Relaxed structures from a DFT study of Sc on C's site in SiC (F-43m)

They can include metastable forms and reference structures, such as a clean host or a free molecule. Learned potentials proposed many of the starting structures, and made any amorphous part.

A periodic cell (C35ScSi36, charge -1), relaxed in r2SCAN:
72
Lattice="0 -4.3567 8.7134 8.7134 0 4.3567 -4.3567 8.7134 0" pbc="T T T"
C -1.071 3.257 1.074
Si 0.157 2.021 2.024
Si -2.156 4.328 2.186
Si 2.172 4.368 2.203
Si -0.016 6.534 2.221
Si 2.334 -0.149 2.604
C 1.105 3.254 3.245
C -1.061 1.087 3.264
C -1.095 5.419 3.285
C 3.249 5.45 3.285
C 1.091 7.623 3.281
C 1.037 -1.18 3.39
C 3.363 1.153 3.381
Si 3.94 8.567 4.196
Si -2.156 2.185 4.341
Si -0.001 4.323 4.34
Si -0.026 0.014 4.376
Si 4.403 0.006 4.398
Si 2.182 2.23 4.363
Si 6.524 2.217 4.361
Si 4.337 4.368 4.367
Si -2.172 6.495 4.4
Si 2.14 6.498 4.367
C 3.268 -1.077 5.444
C 1.085 1.135 5.427
C 5.476 1.099 5.483
C -1.097 3.271 5.451
C 3.264 3.292 5.472
C -3.291 5.43 5.478
C 1.052 5.427 5.451
C 5.436 5.44 5.474
C 3.169 7.533 5.506
Si -0.029 -2.155 6.532
Si 4.35 -2.147 6.545
Si 2.178 0.052 6.495
Si -0.015 2.199 6.539
Si 4.362 2.2 6.547
Si -2.2 4.351 6.512
Si 6.548 0.008 6.578
Si 2.163 4.368 6.551
Si 4.34 6.524 6.569
C 1.027 -0.972 7.526
C 5.446 -1.077 7.636
C -1.11 1.122 7.629
C 3.261 1.114 7.619
C -3.333 3.25 7.627
C 1.064 3.276 7.631
C 5.451 3.273 7.634
C 3.247 5.443 7.648
C -1.102 5.501 7.612
Si 2.321 -1.763 8.555
Si 6.52 -2.158 8.719
Si -0.03 0.022 8.717
Si 4.387 0.051 8.709
Si -2.207 2.148 8.731
Si 2.16 2.183 8.712
Si 4.341 4.349 8.716
Si 0.01 4.371 8.715
Sc 1.751 -3.941 9.143
C 5.401 -3.249 9.791
C 7.593 -1.069 9.813
C 3.35 -0.972 9.85
C 1.076 1.095 9.812
C 5.452 1.135 9.799
C 3.236 3.271 9.788
C -1.088 3.259 9.866
Si 4.356 -2.141 10.911
Si 6.513 0.026 10.899
Si 4.314 2.193 10.895
Si 2.126 4.354 10.856
C 7.5 -3.213 11.885
C 5.436 -1.056 11.994

A periodic cell (C35ScSi36, charge -1, atomic moments summing to 0.7 μB), relaxed in r2SCAN:
72
Lattice="0 -4.3567 8.7134 8.7134 0 4.3567 -4.3567 8.7134 0" pbc="T T T"
C -1.06 3.245 1.069
Si 0.171 2.003 2.005
Si -2.15 4.326 2.183
Si 2.177 4.382 2.199
Si -0.012 6.528 2.209
Si 2.261 -0.051 2.569
C 1.116 3.242 3.232
C -1.048 1.078 3.25
C -1.091 5.423 3.283
C 3.25 5.457 3.286
C 1.084 7.622 3.282
C 1.054 -1.167 3.389
C 3.361 1.142 3.4
Si -2.145 2.177 4.335
Si 0.001 4.319 4.335
Si 3.94 8.634 4.276
Si -0.025 0.013 4.386
Si 4.406 0.009 4.414
Si 2.188 2.225 4.378
Si 6.512 2.217 4.362
Si 4.333 4.371 4.373
Si -2.168 6.491 4.406
Si 2.133 6.494 4.372
C 3.27 -1.077 5.448
C 1.083 1.133 5.431
C -1.092 3.265 5.441
C 1.055 5.418 5.45
C 5.476 1.101 5.485
C 3.263 3.294 5.477
C -3.3 5.436 5.469
C 5.433 5.429 5.477
C 3.155 7.534 5.503
Si -0.031 -2.159 6.535
Si 4.352 -2.158 6.533
Si 2.182 0.058 6.492
Si -0.016 2.193 6.536
Si 4.361 2.196 6.544
Si -2.19 4.363 6.473
Si 2.165 4.373 6.548
Si 6.538 0.009 6.576
Si 4.343 6.525 6.566
C 1.044 -0.972 7.536
C 5.436 -1.076 7.64
C -1.11 1.115 7.624
C 3.263 1.112 7.62
C -3.34 3.254 7.626
C 1.067 3.276 7.632
C 5.453 3.27 7.633
C 3.248 5.448 7.646
C -1.103 5.501 7.608
Si 2.256 -1.796 8.643
Si 6.522 -2.16 8.725
Si -0.029 0.027 8.718
Si 4.389 0.064 8.713
Si -2.2 2.116 8.743
Si 2.164 2.181 8.716
Si 0.025 4.383 8.723
Si 4.34 4.354 8.717
Sc 1.803 -4.004 9.066
C 5.409 -3.242 9.795
C 7.593 -1.072 9.818
C 3.346 -0.954 9.841
C 1.078 1.097 9.809
C 5.462 1.134 9.796
C 3.24 3.273 9.793
C -1.094 3.26 9.866
Si 4.34 -2.149 10.902
Si 6.512 0.026 10.896
Si 4.319 2.183 10.884
Si 2.121 4.359 10.853
C 7.49 -3.219 11.895
C 5.423 -1.054 11.992

A periodic cell (C35ScSi36, charge +1), relaxed in r2SCAN:
72
Lattice="0 -4.3567 8.7134 8.7134 0 4.3567 -4.3567 8.7134 0" pbc="T T T"
Si 0.148 0.165 0.158
C -1.214 3.365 1.048
Sc 1.859 1.851 1.861
Si 2.234 -0.402 2.238
Si -0.401 2.234 2.214
Si -2.238 4.412 2.186
Si 0.056 6.487 2.19
C 3.279 1.032 3.269
C -1.209 1.062 3.349
C 1.049 3.28 3.255
C -1.091 5.444 3.274
C 3.277 5.464 3.274
C 1.117 7.615 3.27
C 1.048 -1.209 3.363
Si 6.508 2.185 4.334
Si -0.023 -0.01 4.359
Si 4.379 -0.031 4.36
Si 2.175 2.18 4.418
Si -0.015 4.365 4.365
Si 4.349 4.365 4.352
Si -2.179 6.483 4.416
Si 2.224 6.568 4.369
C 3.276 -1.099 5.444
C 1.074 1.102 5.416
C 5.442 1.09 5.441
C -1.092 3.257 5.44
C 3.273 3.269 5.44
C 1.133 5.446 5.41
C 5.407 5.471 5.444
C -3.274 5.412 5.48
C 3.296 7.67 5.473
Si -0.031 -2.176 6.511
Si 2.187 0.042 6.481
Si 6.511 -0.016 6.538
Si -0.011 2.175 6.528
Si 4.364 2.183 6.532
Si -2.175 4.322 6.536
Si 2.176 4.353 6.53
Si 0.051 6.527 6.491
Si 4.315 6.523 6.546
C 1.054 -1.005 7.498
C -0.995 5.401 7.52
C 5.436 -1.101 7.619
C -1.099 1.076 7.599
C 3.269 1.098 7.607
C 1.095 3.251 7.609
C 5.43 3.278 7.63
C 3.247 5.426 7.627
C -3.247 3.3 7.674
Si 2.229 -2.128 8.318
Si 6.529 -2.187 8.698
Si -0.011 0.008 8.689
Si 4.362 0.012 8.687
Si -2.179 2.154 8.695
Si 2.192 2.182 8.706
Si 0.023 4.331 8.706
Si 4.343 4.353 8.727
Si 6.479 2.186 8.758
C 3.276 -1.099 9.747
C 5.47 -3.293 9.8
C 7.594 -1.095 9.785
C 1.111 1.067 9.778
C 5.403 1.097 9.836
C -0.995 3.141 9.772
C 3.269 3.265 9.817
Si 4.437 -2.198 10.871
Si 6.52 0.001 10.876
Si 2.194 0.076 10.879
Si 4.364 2.215 10.93
Si 2.219 4.358 10.922
C 7.652 -3.238 12.016
C 5.424 -1.083 11.967

A periodic cell (C35ScSi36, charge +1, atomic moments summing to 1.2 μB), relaxed in r2SCAN:
72
Lattice="0 -4.3567 8.7134 8.7134 0 4.3567 -4.3567 8.7134 0" pbc="T T T"
Si 0.046 0.107 0.075
C -1.198 3.351 1.045
Sc 1.801 1.631 1.739
Si -2.239 4.406 2.177
Si 0.054 6.492 2.189
Si -0.366 2.297 2.277
Si 2.531 -0.508 2.545
C 1.059 3.252 3.226
C 1.03 -1.155 3.342
C -1.192 1.067 3.341
C 3.311 1.062 3.297
C -1.098 5.437 3.268
C 3.263 5.442 3.26
C 1.12 7.613 3.267
Si 6.507 2.184 4.336
Si 4.344 4.365 4.347
Si -0.028 0.01 4.371
Si 4.397 -0.033 4.38
Si 2.171 2.187 4.395
Si -0.013 4.348 4.354
Si -2.18 6.49 4.42
Si 2.206 6.542 4.355
C 1.075 1.111 5.419
C -1.1 3.262 5.441
C 3.27 3.271 5.433
C 1.117 5.436 5.408
C 5.409 5.476 5.442
C 3.272 -1.096 5.462
C 5.452 1.093 5.454
C -3.28 5.423 5.476
C 3.266 7.645 5.457
Si -0.032 -2.173 6.52
Si 2.18 0.047 6.496
Si 6.52 -0.013 6.54
Si -0.015 2.186 6.532
Si 4.36 2.186 6.531
Si -2.187 4.329 6.543
Si 2.176 4.354 6.527
Si 0.047 6.523 6.502
Si 4.32 6.541 6.531
C 1.032 -1.006 7.523
C -1.01 5.397 7.542
C 5.444 -1.1 7.617
C -1.109 1.094 7.608
C 3.268 1.103 7.61
C -3.276 3.283 7.645
C 1.092 3.257 7.61
C 5.428 3.28 7.626
C 3.255 5.438 7.621
Si 2.369 -1.971 8.301
Si 6.534 -2.178 8.698
Si -0.025 0.018 8.692
Si 4.36 0.007 8.685
Si -2.201 2.178 8.698
Si 2.185 2.184 8.7
Si 0.025 4.344 8.699
Si 4.34 4.357 8.719
Si 6.478 2.188 8.754
C 5.461 -3.284 9.792
C 3.274 -1.1 9.761
C 7.598 -1.087 9.792
C 1.099 1.068 9.777
C 5.404 1.094 9.824
C -1.023 3.197 9.76
C 3.261 3.266 9.804
Si 4.427 -2.188 10.871
Si 2.179 0.036 10.869
Si 6.516 0.008 10.88
Si 4.346 2.196 10.908
Si 2.201 4.356 10.903
C 7.616 -3.24 11.985
C 5.422 -1.08 11.97

A periodic cell (C35ScSi36, charge +3), relaxed in r2SCAN:
72
Lattice="0 -4.3567 8.7134 8.7134 0 4.3567 -4.3567 8.7134 0" pbc="T T T"
C -1.148 3.287 1.058
Si -0.172 2.181 2.167
Si -2.226 4.359 2.181
Si 0.038 6.486 2.203
Si 2.568 -0.539 2.739
C 1.077 3.218 3.193
C -1.145 1.077 3.284
C 3.277 1.095 3.256
C -1.113 5.419 3.27
C 3.242 5.434 3.26
C 1.102 7.612 3.271
C 1.004 -1.17 3.353
Si 2.151 2.192 4.338
Si 6.482 2.198 4.347
Si -0.032 4.322 4.344
Si -0.047 0.01 4.372
Si 4.401 -0.012 4.379
Si 8.532 -0.004 4.355
Si 4.324 4.363 4.357
Si -2.215 6.443 4.433
Si 2.163 6.508 4.351
C 3.242 -1.094 5.442
C 1.049 1.129 5.4
C 3.242 3.262 5.427
C 1.082 5.415 5.418
C 5.429 1.097 5.454
C -1.121 3.273 5.457
C -3.311 5.412 5.491
C 5.412 5.451 5.454
C 3.214 7.608 5.478
Si -0.05 -2.173 6.521
Si 6.498 -0.001 6.547
Si 2.144 0.09 6.457
Si -0.038 2.188 6.533
Si 4.338 2.195 6.524
Si 2.165 4.343 6.528
Si 0.04 6.533 6.504
Si 4.316 6.51 6.542
Si -2.216 4.345 6.551
C 1.002 -1.004 7.536
C 5.439 -1.091 7.626
C -1.128 1.113 7.63
C 3.247 1.107 7.611
C 1.071 3.251 7.612
C 5.416 3.27 7.625
C -1.081 5.434 7.628
C 3.238 5.431 7.626
C -3.298 3.32 7.702
Si 2.563 -1.645 8.15
Si 6.531 -2.173 8.705
Si -0.045 0.025 8.709
Si 4.388 0.052 8.695
Si -2.22 2.173 8.738
Si 2.163 2.178 8.713
Si 6.496 2.201 8.725
Si 0.065 4.341 8.71
Si 4.324 4.344 8.716
Sc 2.146 -3.273 9.803
C 5.448 -3.268 9.798
C 3.272 -1.094 9.776
C 7.583 -1.078 9.806
C 1.077 1.072 9.787
C 5.421 1.12 9.826
C -1.079 3.265 9.824
C 3.243 3.264 9.807
Si 4.42 -2.164 10.885
Si 2.154 -0.001 10.869
Si 6.509 0.02 10.896
Si 4.316 2.191 10.906
Si 2.165 4.347 10.885
C 7.565 -3.236 11.973
C 5.411 -1.065 11.981

A periodic cell (C35ScSi36, atomic moments summing to 0.4 μB), relaxed in r2SCAN:
72
Lattice="0 -4.3567 8.7134 8.7134 0 4.3567 -4.3567 8.7134 0" pbc="T T T"
C -1.059 3.246 1.067
Si 0.165 2.013 2.015
Si -2.15 4.323 2.186
Si 2.175 4.379 2.201
Si -0.008 6.531 2.216
Si 2.262 -0.076 2.591
C 1.113 3.244 3.231
C -1.05 1.077 3.251
C -1.092 5.424 3.282
C 3.25 5.457 3.286
C 1.087 7.624 3.281
C 1.044 -1.177 3.395
C 3.359 1.144 3.39
Si -2.148 2.182 4.331
Si 0.002 4.316 4.331
Si 3.949 8.632 4.271
Si -0.027 0.01 4.384
Si 4.406 0.007 4.406
Si 2.184 2.23 4.372
Si 6.514 2.218 4.361
Si 4.336 4.37 4.37
Si -2.172 6.49 4.404
Si 2.133 6.495 4.369
C 3.269 -1.08 5.447
C 1.083 1.135 5.428
C -1.093 3.266 5.443
C 1.051 5.42 5.45
C 5.475 1.1 5.484
C 3.264 3.294 5.473
C -3.295 5.432 5.474
C 5.439 5.432 5.477
C 3.16 7.535 5.502
Si -0.028 -2.156 6.535
Si 4.354 -2.153 6.538
Si 2.179 0.059 6.491
Si -0.012 2.197 6.537
Si 4.363 2.199 6.546
Si -2.198 4.35 6.484
Si 2.167 4.369 6.548
Si 6.537 0.004 6.58
Si 4.342 6.523 6.569
C 1.038 -0.964 7.529
C 5.436 -1.079 7.64
C -1.111 1.119 7.626
C 3.265 1.111 7.619
C -3.338 3.258 7.632
C 1.072 3.274 7.629
C 5.453 3.271 7.631
C 3.248 5.445 7.647
C -1.107 5.501 7.617
Si 2.254 -1.778 8.621
Si 6.521 -2.159 8.721
Si -0.029 0.028 8.714
Si 4.391 0.057 8.712
Si -2.208 2.124 8.733
Si 2.166 2.182 8.712
Si 4.343 4.35 8.714
Si 0.034 4.371 8.713
Sc 1.793 -3.994 9.083
C 5.405 -3.246 9.794
C 7.592 -1.072 9.817
C 3.345 -0.966 9.841
C 1.078 1.1 9.808
C 5.462 1.134 9.796
C 3.24 3.273 9.793
C -1.096 3.269 9.867
Si 4.353 -2.142 10.911
Si 6.512 0.023 10.898
Si 4.318 2.184 10.885
Si 2.123 4.356 10.856
C 7.496 -3.22 11.895
C 5.428 -1.054 11.994

A periodic cell (C35ScSi36, charge +2, atomic moments summing to 0.7 μB), relaxed in r2SCAN:
72
Lattice="0 -4.3567 8.7134 8.7134 0 4.3567 -4.3567 8.7134 0" pbc="T T T"
C -1.14 3.287 1.069
Si -0.106 2.189 2.178
Si -2.218 4.355 2.179
Si 2.145 4.36 2.171
Si 0.027 6.49 2.204
Si 2.565 -0.536 2.741
C 1.066 3.27 3.247
C -1.137 1.084 3.283
C 3.268 1.103 3.262
C -1.117 5.421 3.277
C 3.243 5.434 3.256
C 1.1 7.614 3.269
C 1 -1.172 3.354
Si 8.62 -0.006 4.349
Si 2.143 2.209 4.344
Si -0.048 0.012 4.367
Si 4.395 -0.01 4.377
Si 6.503 2.19 4.35
Si -0.026 4.341 4.363
Si 4.326 4.361 4.354
Si -2.215 6.448 4.432
Si 2.169 6.517 4.356
C 3.241 -1.09 5.444
C 1.049 1.129 5.403
C 3.244 3.267 5.434
C 1.077 5.433 5.434
C 5.433 1.096 5.453
C -1.118 3.272 5.454
C -3.309 5.411 5.489
C 5.412 5.448 5.453
C 3.228 7.607 5.462
Si -0.051 -2.18 6.524
Si 6.52 0.002 6.538
Si 2.144 0.089 6.461
Si -0.039 2.188 6.533
Si 4.343 2.196 6.524
Si -2.222 4.327 6.549
Si 2.161 4.349 6.532
Si 0.034 6.539 6.512
Si 4.315 6.514 6.535
C 1 -1.004 7.536
C 5.447 -1.089 7.621
C -1.125 1.105 7.626
C 3.245 1.113 7.609
C -3.303 3.257 7.639
C 1.062 3.257 7.617
C 5.419 3.269 7.626
C -1.095 5.428 7.628
C 3.24 5.431 7.627
Si 2.565 -1.644 8.146
Si 6.529 -2.175 8.705
Si -0.048 0.02 8.712
Si 4.385 0.045 8.686
Si -2.229 2.169 8.721
Si 2.157 2.182 8.712
Si 6.505 2.193 8.718
Si 0.04 4.346 8.717
Si 4.325 4.341 8.716
Sc 2.048 -3.251 9.82
C 5.442 -3.27 9.798
C 3.264 -1.089 9.779
C 7.586 -1.082 9.804
C 1.072 1.075 9.788
C 5.423 1.103 9.808
C -1.097 3.264 9.819
C 3.241 3.258 9.802
Si 4.404 -2.168 10.883
Si 6.508 0.012 10.893
Si 4.325 2.174 10.89
Si 2.171 4.349 10.889
C 7.577 -3.251 11.971
C 5.415 -1.076 11.981

A periodic cell (C35ScSi36, charge +5), relaxed in r2SCAN:
72
Lattice="0 -4.3567 8.7134 8.7134 0 4.3567 -4.3567 8.7134 0" pbc="T T T"
C -1.167 3.309 1.059
Sc 1.941 1.792 1.576
Si -2.245 4.389 2.186
Si 0.045 6.487 2.206
Si -0.367 2.24 2.273
Si 2.409 -0.474 2.483
C 3.239 1.054 3.229
C 1.077 3.186 3.162
C 1.031 -1.174 3.343
C -1.188 1.047 3.328
C -1.101 5.433 3.268
C 3.26 5.44 3.275
C 1.094 7.615 3.273
Si 6.503 2.178 4.343
Si -0.042 -0.014 4.386
Si 4.407 -0.03 4.393
Si 8.646 -0.001 4.397
Si 2.159 2.171 4.395
Si -0.033 4.339 4.355
Si 4.34 4.352 4.359
Si -2.191 6.45 4.435
Si 2.185 6.529 4.359
C 1.046 1.107 5.421
C 5.434 1.099 5.447
C 3.251 3.256 5.428
C 1.111 5.399 5.407
C 5.411 5.451 5.442
C 3.256 -1.1 5.46
C -1.101 3.268 5.452
C -3.293 5.414 5.481
C 3.245 7.614 5.482
Si -0.027 -2.199 6.53
Si 6.499 -0.017 6.531
Si 2.171 0.097 6.467
Si 4.355 2.193 6.526
Si -2.208 4.338 6.547
Si 2.176 4.333 6.542
Si 0.089 6.52 6.469
Si 4.314 6.494 6.538
Si -0.028 2.188 6.551
C 5.436 -1.101 7.631
C 1.053 -1.049 7.59
C -1.106 1.087 7.625
C 3.259 1.102 7.616
C 1.078 3.259 7.623
C 5.428 3.269 7.629
C -1.069 5.413 7.616
C 3.249 5.423 7.626
C -3.27 3.295 7.678
Si 2.631 -1.71 8.092
Si 6.55 -2.192 8.711
Si -0.027 0.027 8.717
Si 4.432 0.093 8.689
Si -2.209 2.149 8.71
Si 2.176 2.198 8.713
Si 0.042 4.347 8.724
Si 4.332 4.344 8.722
Si 6.482 2.202 8.761
C 5.474 -3.287 9.8
C 7.605 -1.099 9.815
C 3.312 -1.05 9.75
C 1.084 1.092 9.781
C -1.075 3.227 9.779
C 3.261 3.258 9.816
C 5.435 1.112 9.85
Si 4.497 -2.184 10.88
Si 6.534 0.003 10.898
Si 2.176 0.095 10.871
Si 4.339 2.196 10.912
Si 2.199 4.342 10.904
C 7.613 -3.251 12.004
C 5.433 -1.078 11.986

A periodic cell (C35ScSi36, charge +4, atomic moments summing to 0.6 μB), relaxed in r2SCAN:
72
Lattice="0 -4.3567 8.7134 8.7134 0 4.3567 -4.3567 8.7134 0" pbc="T T T"
C -1.142 3.289 1.06
Si -0.17 2.183 2.17
Si -2.229 4.36 2.177
Si 0.048 6.477 2.197
Si 2.562 -0.555 2.741
C 1.077 3.217 3.193
C -1.143 1.076 3.283
C 3.259 1.079 3.252
C -1.116 5.431 3.269
C 3.241 5.433 3.26
C 1.093 7.612 3.271
C 1.01 -1.172 3.354
Si 2.144 2.192 4.344
Si 6.489 2.2 4.347
Si -0.032 4.324 4.343
Si -0.05 0.01 4.373
Si 4.418 -0.008 4.394
Si 8.536 -0.006 4.354
Si 4.322 4.357 4.356
Si -2.218 6.429 4.448
Si 2.166 6.507 4.352
C 3.243 -1.093 5.444
C 1.039 1.133 5.401
C 3.242 3.255 5.428
C 1.088 5.408 5.415
C 5.436 1.103 5.455
C -1.124 3.279 5.458
C -3.32 5.41 5.491
C 5.408 5.446 5.451
C 3.218 7.607 5.478
Si 2.14 0.107 6.444
Si -0.053 -2.176 6.519
Si 6.503 0.001 6.545
Si -0.043 2.192 6.536
Si 4.342 2.194 6.525
Si -2.223 4.348 6.549
Si 2.169 4.339 6.528
Si 0.059 6.53 6.487
Si 4.317 6.503 6.538
C 1.011 -1.005 7.536
C 5.432 -1.092 7.623
C -1.128 1.114 7.631
C 3.245 1.096 7.612
C 1.071 3.254 7.614
C 5.416 3.27 7.626
C 3.237 5.431 7.625
C -1.097 5.452 7.632
C -3.293 3.321 7.702
Si 2.572 -1.617 8.138
Si 6.534 -2.175 8.705
Si -0.046 0.028 8.708
Si 4.403 0.063 8.7
Si -2.226 2.166 8.736
Si 2.162 2.178 8.714
Si 6.497 2.201 8.725
Si 0.07 4.347 8.71
Si 4.318 4.342 8.715
Sc 2.146 -3.266 9.801
C 5.449 -3.267 9.797
C 3.26 -1.101 9.777
C 7.584 -1.078 9.805
C 1.078 1.073 9.782
C 5.426 1.12 9.832
C -1.096 3.274 9.824
C 3.241 3.261 9.808
Si 4.427 -2.17 10.888
Si 2.152 0.003 10.872
Si 6.512 0.017 10.898
Si 4.314 2.189 10.906
Si 2.167 4.349 10.885
C 7.567 -3.237 11.975
C 5.412 -1.071 11.98

A periodic cell (C35ScSi36, charge +4, atomic moments summing to 0.7 μB), relaxed in r2SCAN:
72
Lattice="0 -4.3567 8.7134 8.7134 0 4.3567 -4.3567 8.7134 0" pbc="T T T"
C -1.2 3.317 1.047
Sc 1.865 1.649 1.833
Si -2.263 4.379 2.178
Si 0.07 6.444 2.19
Si -0.417 2.27 2.275
Si 2.565 -0.582 2.59
C 1.054 3.185 3.213
C 1.041 -1.149 3.31
C -1.194 1.033 3.328
C 3.307 1.006 3.31
C -1.107 5.421 3.263
C 3.251 5.41 3.259
C 1.101 7.587 3.267
Si 6.491 2.161 4.334
Si 4.435 -0.06 4.429
Si -0.038 -0.013 4.387
Si 8.673 0.034 4.363
Si 2.166 2.148 4.448
Si -0.03 4.323 4.367
Si 4.332 4.332 4.35
Si -2.189 6.436 4.446
Si 2.191 6.503 4.356
C 1.054 1.08 5.438
C -1.114 3.232 5.438
C 3.261 3.241 5.444
C 1.108 5.396 5.405
C 5.399 5.443 5.435
C 3.263 -1.124 5.453
C 5.45 1.077 5.465
C -3.308 5.398 5.468
C 3.258 7.624 5.461
Si -0.055 -2.198 6.504
Si 2.17 0.029 6.491
Si 6.501 -0.045 6.545
Si -0.032 2.164 6.544
Si 4.348 2.159 6.543
Si -2.205 4.303 6.523
Si 2.17 4.328 6.535
Si 0.049 6.493 6.49
Si 4.315 6.501 6.521
C 1.028 -1.049 7.53
C -1.044 5.375 7.545
C 5.423 -1.131 7.62
C -1.125 1.073 7.615
C 3.251 1.065 7.615
C 1.077 3.237 7.614
C 5.42 3.253 7.627
C 3.249 5.42 7.616
C -3.282 3.273 7.651
Si 2.324 -2.029 8.287
Si 6.531 -2.204 8.694
Si -0.04 -0.003 8.688
Si 4.359 -0.009 8.684
Si -2.221 2.143 8.703
Si 2.176 2.165 8.697
Si 0.029 4.33 8.7
Si 4.32 4.328 8.71
Si 6.458 2.163 8.756
C 5.459 -3.308 9.787
C 3.234 -1.165 9.765
C 7.588 -1.108 9.789
C 1.087 1.044 9.767
C 5.391 1.059 9.827
C -1.068 3.209 9.777
C 3.25 3.238 9.805
Si 4.46 -2.222 10.877
Si 2.165 0.023 10.867
Si 6.51 -0.016 10.883
Si 4.329 2.165 10.898
Si 2.187 4.327 10.888
C 7.594 -3.262 11.977
C 5.417 -1.104 11.973

A periodic cell (C35ScSi36, atomic moments summing to 0.7 μB), relaxed in r2SCAN:
72
Lattice="0 -4.3567 8.7134 8.7134 0 4.3567 -4.3567 8.7134 0" pbc="T T T"
Si 0.042 0.128 0.088
C -1.221 3.352 1.059
Sc 1.762 1.466 1.803
Si -2.254 4.398 2.198
Si 2.152 4.354 2.172
Si 0.023 6.505 2.221
Si -0.385 2.286 2.283
Si 2.662 -0.576 2.693
C 1.02 -1.115 3.339
C 3.326 1.077 3.347
C 1.045 3.232 3.251
C -1.109 5.405 3.286
C 3.245 5.423 3.272
C 1.137 7.603 3.289
C -1.222 1.068 3.367
Si 4.383 -0.064 4.399
Si -0.045 0.015 4.383
Si 2.162 2.181 4.408
Si 6.489 2.179 4.353
Si -0.026 4.322 4.362
Si 4.332 4.361 4.366
Si -2.176 6.505 4.416
Si 2.203 6.532 4.37
C 1.064 1.105 5.441
C 1.103 5.425 5.42
C 3.263 -1.108 5.506
C 5.44 1.084 5.475
C -1.118 3.248 5.458
C 3.257 3.267 5.454
C -3.293 5.427 5.48
C 5.397 5.481 5.461
C 3.253 7.645 5.468
Si -0.047 -2.171 6.528
Si 2.169 0.034 6.517
Si -2.201 4.325 6.548
Si 2.167 4.354 6.544
Si 0.034 6.515 6.515
Si 4.315 6.559 6.548
Si 6.506 -0.018 6.56
Si -0.03 2.18 6.55
Si 4.343 2.174 6.55
C 1.023 -1.013 7.537
C -1.022 5.397 7.535
C 5.425 -1.109 7.636
C -1.125 1.095 7.629
C 3.249 1.09 7.634
C 1.08 3.255 7.626
C 5.403 3.274 7.643
C 3.243 5.446 7.637
C -3.301 3.279 7.65
Si 2.257 -2.085 8.36
Si 6.516 -2.18 8.718
Si -0.04 0.013 8.712
Si 4.326 -0.021 8.711
Si -2.217 2.194 8.716
Si 2.164 2.177 8.722
Si 0.004 4.348 8.708
Si 4.325 4.359 8.732
Si 6.452 2.181 8.772
C 5.442 -3.286 9.811
C 3.23 -1.14 9.773
C 7.58 -1.084 9.808
C 1.078 1.063 9.803
C 5.376 1.08 9.841
C -1.054 3.23 9.766
C 3.245 3.263 9.817
Si 4.392 -2.192 10.891
Si 6.498 0.007 10.901
Si 4.323 2.187 10.925
Si 2.188 4.35 10.921
C 7.6 -3.239 11.995
C 5.407 -1.083 11.986

A periodic cell (C35ScSi36, atomic moments summing to 1.4 μB), relaxed in r2SCAN:
72
Lattice="0 -4.3567 8.7134 8.7134 0 4.3567 -4.3567 8.7134 0" pbc="T T T"
Si 0.042 0.116 0.112
C -1.219 3.345 1.068
Sc 1.797 1.688 1.789
Si -2.255 4.399 2.2
Si 0.035 6.475 2.208
Si -0.397 2.276 2.292
Si 2.466 -0.481 2.5
C 3.294 1.045 3.31
C 1.037 3.253 3.255
C -1.113 5.428 3.288
C 3.254 5.437 3.281
C 1.103 7.602 3.287
C 1.019 -1.172 3.361
C -1.214 1.054 3.367
Si -0.043 0 4.39
Si 4.374 -0.038 4.397
Si 2.157 2.17 4.422
Si 6.491 2.172 4.359
Si -0.032 4.346 4.38
Si 4.328 4.356 4.368
Si -2.191 6.478 4.437
Si 2.197 6.534 4.379
C 1.057 1.096 5.444
C 1.107 5.431 5.427
C 3.257 -1.106 5.475
C 5.431 1.081 5.472
C -1.115 3.253 5.464
C 3.253 3.261 5.453
C -3.296 5.413 5.493
C 5.392 5.463 5.46
C 3.258 7.643 5.477
Si -0.047 -2.189 6.539
Si 2.17 0.034 6.515
Si 4.341 2.172 6.547
Si 2.161 4.349 6.545
Si 0.03 6.512 6.513
Si 4.301 6.525 6.548
Si 6.506 -0.019 6.557
Si -0.033 2.171 6.552
Si -2.2 4.324 6.56
C -1.022 5.384 7.548
C 5.432 -1.11 7.636
C 1.023 -1.025 7.551
C -1.124 1.079 7.626
C 3.251 1.094 7.629
C 1.076 3.249 7.629
C 5.412 3.269 7.648
C 3.239 5.428 7.639
C -3.288 3.278 7.671
Si 2.37 -1.99 8.327
Si 6.521 -2.193 8.721
Si -0.041 0.007 8.716
Si 4.345 0.004 8.705
Si -2.212 2.159 8.717
Si 2.17 2.173 8.721
Si -0.001 4.338 8.725
Si 4.323 4.351 8.74
Si 6.465 2.177 8.777
C 5.449 -3.297 9.81
C 3.269 -1.1 9.776
C 7.584 -1.1 9.814
C 1.085 1.058 9.796
C 5.39 1.086 9.845
C -1.032 3.164 9.779
C 3.247 3.255 9.824
Si 4.406 -2.206 10.881
Si 2.171 0.043 10.888
Si 6.502 -0.002 10.897
Si 4.333 2.189 10.928
Si 2.187 4.347 10.92
C 7.602 -3.251 12.007
C 5.405 -1.095 11.988
